Relaxed structures: NaLiClI

Hydrostatic pressure was applied to NaLiClI. The atoms and the lattice relaxed at each pressure.

NaLiClI (R3m), at 0.5 GPa, relaxed in PBE (Quantum ESPRESSO):
{"group": "R3m", "cell": {"a": 4.126, "c": 20.278}, "sites": [["Cl", "3a", 0, 0, 0.254], ["I", "3a", 0, 0, 0.7414], ["Li", "3a", 0, 0, 0.9927], ["Na", "3a", 0, 0, 0.512]]}

NaLiClI (R3m), at 1 GPa, relaxed in PBE (Quantum ESPRESSO):
{"group": "R3m", "cell": {"a": 4.097, "c": 20.14}, "sites": [["Cl", "3a", 0, 0, 0.2543], ["I", "3a", 0, 0, 0.7415], ["Li", "3a", 0, 0, 0.9922], ["Na", "3a", 0, 0, 0.5119]]}

NaLiClI (R3m), at 2 GPa, relaxed in PBE (Quantum ESPRESSO):
{"group": "R3m", "cell": {"a": 4.047, "c": 19.905}, "sites": [["Cl", "3a", 0, 0, 0.2549], ["I", "3a", 0, 0, 0.7418], ["Li", "3a", 0, 0, 0.9916], ["Na", "3a", 0, 0, 0.5117]]}
